Relaxed structures: CuAu3

Films of CuAu3 with (111) faces were cut to different thicknesses. Each has the bulk's composition, and bare surfaces. The in-plane lattice was held at the bulk's, and all atoms relaxed.

The (111) surface of CuAu3 (Pm-3m), 4.6 Å film, relaxed in PBEsol (VASP):
8
Lattice="5.6194 0 0 -2.8097 4.8665 0 0 0 15.2933" pbc="T T F"
Au 1.41 0.814 6.422
Au 4.21 0.814 6.422
Au 2.81 3.239 6.422
Cu 0 3.244 6.697
Cu 2.81 1.622 8.596
Au 0 1.628 8.871
Au -1.4 4.053 8.871
Au 1.4 4.053 8.871
